Relaxed structures: AgGa2Al5

One point defect at a time was put into AgGa2Al5: Ag-on-Al antisite (site 4 of 4); Ga vacancy. The perfect cell has 32 atoms. Its lattice was held, and the atoms relaxed.

A neutral Ag-on-Al antisite (site 4 of 4) in AgGa2Al5 (C2/m), 32-atom cell, relaxed in r2SCAN:
32
Lattice="-8.0662 0 0.1734 0 -8.1107 0 4.1876 -4.0554 7.9057" pbc="T T T"
Al -4.036 -8.104 0.1
Ag -4.033 -4.069 0.093
Ga -6.056 -2.035 0.139
Ga -2.012 -2.035 0.054
Al -1.977 -8.102 2.044
Ag 0.039 -6.083 1.998
Al -1.973 -4.063 2.042
Al 0.039 -2.028 1.998
Al -6.016 -8.103 2.127
Al -3.994 -6.083 2.085
Al -6.012 -4.064 2.126
Al -3.994 -2.028 2.085
Ga -1.933 -10.131 4.03
Al 0.078 -8.096 4.006
Ga 2.1 -6.077 3.967
Ag 0.08 -4.02 4.025
Ga -5.977 -10.131 4.115
Ag -3.956 -8.097 4.076
Ga -1.943 -6.076 4.055
Al -3.953 -4.062 4.069
Al 0.116 -10.133 5.997
Al -1.901 -8.111 6.038
Al 2.132 -8.111 5.951
Al 0.115 -6.075 6.02
Al -1.901 -4.055 6.038
Al 2.132 -4.055 5.951
Al -3.916 -10.146 6.056
Al -3.917 -6.088 6.078
Ga 2.165 -10.144 7.935
Ga -1.859 -10.146 8.02
Al -3.879 -8.125 8.069
Ag -3.882 -4.091 8.051

A neutral Ag-on-Al antisite (site 4 of 4) in AgGa2Al5 (C2/m), 32-atom cell, relaxed in PBEsol:
32
Lattice="-8.0615 0 0.1748 0 -8.1542 0 4.1837 -4.0771 7.9" pbc="T T T"
Al -4.034 -8.153 0.101
Ag -4.031 -4.103 0.1
Ga -6.053 -2.054 0.142
Ga -2.011 -2.053 0.056
Al -1.968 -8.138 2.039
Ag 0.038 -6.116 1.997
Al -1.964 -4.091 2.044
Al 0.038 -2.039 1.997
Al -6.021 -8.14 2.125
Al -3.993 -6.116 2.084
Al -6.017 -4.093 2.13
Al -3.993 -2.039 2.084
Ga -1.932 -10.178 4.027
Al 0.077 -8.131 4.003
Ga -1.933 -6.101 4.049
Ga 2.089 -6.103 3.96
Ag 0.08 -4.038 4.018
Ga -5.974 -10.178 4.113
Ag -3.954 -8.128 4.068
Al -3.951 -4.078 4.068
Al 2.13 -8.154 5.947
Al 2.13 -4.077 5.947
Al -3.916 -10.197 6.047
Al 0.115 -10.189 5.993
Al -1.901 -8.154 6.034
Al 0.114 -6.111 6.022
Al -1.901 -4.077 6.034
Al -3.917 -6.12 6.076
Ga 2.171 -10.205 7.934
Ga -1.869 -10.207 8.02
Al -3.878 -8.177 8.066
Ag -3.881 -4.116 8.051

A neutral Ga vacancy in AgGa2Al5 (C2/m), 32-atom cell, relaxed in r2SCAN:
31
Lattice="-8.0662 0 0.1734 0 -8.1107 0 4.1876 -4.0554 7.9057" pbc="T T T"
Ga -2.017 -6.083 0.043
Al -0.031 -4.021 0.003
Ag -0.103 -0.102 0.004
Ga -6.05 -6.083 0.13
Ga -6.05 -2.028 0.13
Al -1.992 -8.143 2.009
Al 0.037 -6.097 1.974
Al -1.968 -4.017 2.01
Al -3.953 -2.013 2.049
Al -0.004 -2.034 1.968
Al -6.023 -8.109 2.104
Al -3.993 -6.065 2.059
Al -5.994 -4.054 2.101
Ga 2.092 -2.027 3.949
Al 0.077 -8.111 3.996
Ga -1.937 -6.084 4.043
Ag 0.077 -4.055 3.996
Ga -1.941 -2.029 4.042
Ag -3.956 -8.111 4.083
Ga -5.971 -6.082 4.124
Al -3.956 -4.055 4.083
Al 0.118 -10.124 6.019
Al 2.146 -8.078 5.983
Al 0.158 -6.077 6.024
Al 2.123 -4.094 5.982
Al -3.919 -10.156 6.107
Al -1.889 -8.113 6.062
Al -3.959 -6.098 6.117
Al -1.918 -4.057 6.064
Ag 0.258 -8.009 7.989
Al 0.185 -4.09 7.99

A neutral Ga vacancy in AgGa2Al5 (C2/m), 32-atom cell, relaxed in PBEsol:
31
Lattice="-8.0615 0 0.1748 0 -8.1542 0 4.1837 -4.0771 7.9" pbc="T T T"
Ga -2.015 -6.116 0.044
Al -0.027 -4.046 0.003
Ag -0.093 -0.09 0.003
Ga -6.046 -6.116 0.131
Ga -6.046 -2.039 0.131
Al -1.988 -8.19 2.002
Al 0.035 -6.127 1.977
Al -1.97 -4.034 2.004
Al -3.943 -2.027 2.038
Al -0.013 -2.042 1.955
Al -6.019 -8.155 2.106
Al -3.989 -6.099 2.063
Al -5.992 -4.073 2.104
Ga -1.94 -10.194 4.044
Al 0.076 -8.154 3.994
Ga -1.935 -6.117 4.048
Ag 0.076 -4.077 3.994
Ag -3.954 -8.154 4.081
Ga -5.968 -6.115 4.118
Al -3.954 -4.077 4.081
Ga -5.973 -2.038 4.114
Al 0.118 -10.181 6.011
Al 2.141 -8.119 5.985
Al 0.166 -6.113 6.032
Al 2.123 -4.12 5.983
Al -3.919 -10.209 6.099
Al -1.89 -8.154 6.056
Al -3.965 -6.127 6.124
Al -1.916 -4.082 6.058
Ag 0.246 -8.064 7.984
Al 0.18 -4.108 7.984
